Relaxed structures: TaNbO5

A uniaxial stress strained TaNbO5 along [010]. Positive strain is tensile. Indices refer to the conventional cell of the ordered crystal (C2/m). The atoms and the rest of the lattice relaxed, so that the only stress is the imposed one.

TaNbO5 (C2/m), unstable to distortion according to a learned potential, relaxed in r2SCAN (VASP):
{"group": "C2/m", "cell": {"a": 7.681, "b": 7.72, "c": 6.823, "beta": 106.67}, "sites": [["Nb", "4i", 0.1774, 0.5, 0.2139], ["O", "4i", 0.0903, 0.5, 0.8668], ["O", "4i", 0.0927, 0, 0.8724], ["O", "4i", 0.2484, 0, 0.4976], ["O", "8j", 0.1779, 0.2512, 0.2011], ["Ta", "4i", 0.1778, 0, 0.2043]]}

TaNbO5 (C2/m), -1.2% uniaxial strain along [010], relaxed in r2SCAN (VASP):
{"group": "C2/m", "cell": {"a": 7.708, "b": 7.628, "c": 6.891, "beta": 108.42}, "sites": [["Nb", "4i", 0.1781, 0.5, 0.2153], ["O", "4i", 0.0853, 0.5, 0.8668], ["O", "4i", 0.0881, 0, 0.8727], ["O", "4i", 0.249, 0, 0.4967], ["O", "8j", 0.1945, 0.2514, 0.2009], ["Ta", "4i", 0.179, 0, 0.2031]]}

TaNbO5 (C2/m), -1.2% uniaxial strain along [010], relaxed in PBEsol (VASP):
{"group": "C2/m", "cell": {"a": 7.703, "b": 7.624, "c": 6.875, "beta": 108.71}, "sites": [["Nb", "4i", 0.1785, 0.5, 0.2138], ["O", "4i", 0.0851, 0.5, 0.868], ["O", "4i", 0.0875, 0, 0.8725], ["O", "4i", 0.2496, 0, 0.4972], ["O", "8j", 0.1977, 0.2515, 0.202], ["Ta", "4i", 0.1795, 0, 0.2028]]}

TaNbO5 (C2/m), -2.4% uniaxial strain along [010], relaxed in r2SCAN (VASP):
{"group": "C2/m", "cell": {"a": 7.744, "b": 7.535, "c": 6.968, "beta": 110.25}, "sites": [["Nb", "4i", 0.1805, 0.5, 0.2166], ["O", "4i", 0.0813, 0.5, 0.869], ["O", "4i", 0.0838, 0, 0.8745], ["O", "4i", 0.2496, 0, 0.4962], ["O", "8j", 0.2124, 0.2515, 0.2062], ["Ta", "4i", 0.1818, 0, 0.2026]]}

TaNbO5 (C2/m), -2.4% uniaxial strain along [010], relaxed in PBEsol (VASP):
{"group": "C2/m", "cell": {"a": 7.732, "b": 7.532, "c": 6.955, "beta": 110.61}, "sites": [["Nb", "4i", 0.1817, 0.5, 0.2149], ["O", "4i", 0.0812, 0.5, 0.8706], ["O", "4i", 0.0834, 0, 0.8746], ["O", "4i", 0.2499, 0.5, 0.503], ["O", "8j", 0.2164, 0.2516, 0.2089], ["Ta", "4i", 0.1831, 0, 0.2027]]}

TaNbO5 (C2/m), -3.6% uniaxial strain along [010], relaxed in r2SCAN (VASP):
{"group": "C2/m", "cell": {"a": 7.761, "b": 7.443, "c": 7.085, "beta": 113.03}, "sites": [["Nb", "4i", 0.1881, 0.5, 0.2186], ["O", "4i", 0.0768, 0.5, 0.8745], ["O", "4i", 0.0786, 0, 0.8785], ["O", "4i", 0.2498, 0, 0.4964], ["O", "8j", 0.2375, 0.2514, 0.2205], ["Ta", "4i", 0.1896, 0, 0.2041]]}

TaNbO5 (C2/m), -3.6% uniaxial strain along [010], relaxed in PBEsol (VASP):
{"group": "C2/m", "cell": {"a": 7.741, "b": 7.439, "c": 7.066, "beta": 113.23}, "sites": [["Nb", "4i", 0.1895, 0.5, 0.2168], ["O", "4i", 0.0772, 0.5, 0.8758], ["O", "4i", 0.0786, 0, 0.8788], ["O", "4i", 0.2495, 0.5, 0.5026], ["O", "8j", 0.2407, 0.2515, 0.2228], ["Ta", "4i", 0.1911, 0, 0.2048]]}

TaNbO5 (C2/m), -3.6% uniaxial strain along [010], other dimensions held, relaxed in r2SCAN (VASP):
{"group": "C2/m", "cell": {"a": 7.68, "b": 7.443, "c": 6.824, "beta": 106.69}, "sites": [["Nb", "4i", 0.1707, 0.5, 0.2166], ["O", "4i", 0.0867, 0.5, 0.8656], ["O", "4i", 0.0894, 0, 0.8707], ["O", "4i", 0.2496, 0, 0.4956], ["O", "8j", 0.1964, 0.252, 0.1923], ["Ta", "4i", 0.172, 0, 0.2024]]}

TaNbO5 (C2/m), -3.6% uniaxial strain along [010], other dimensions held, relaxed in PBEsol (VASP):
{"group": "C2/m", "cell": {"a": 7.677, "b": 7.439, "c": 6.802, "beta": 106.8}, "sites": [["Nb", "4i", 0.1705, 0.5, 0.215], ["O", "4i", 0.0871, 0.5, 0.8674], ["O", "4i", 0.0894, 0, 0.871], ["O", "4i", 0.2495, 0.5, 0.5038], ["O", "8j", 0.2, 0.252, 0.1944], ["Ta", "4i", 0.1721, 0, 0.202]]}
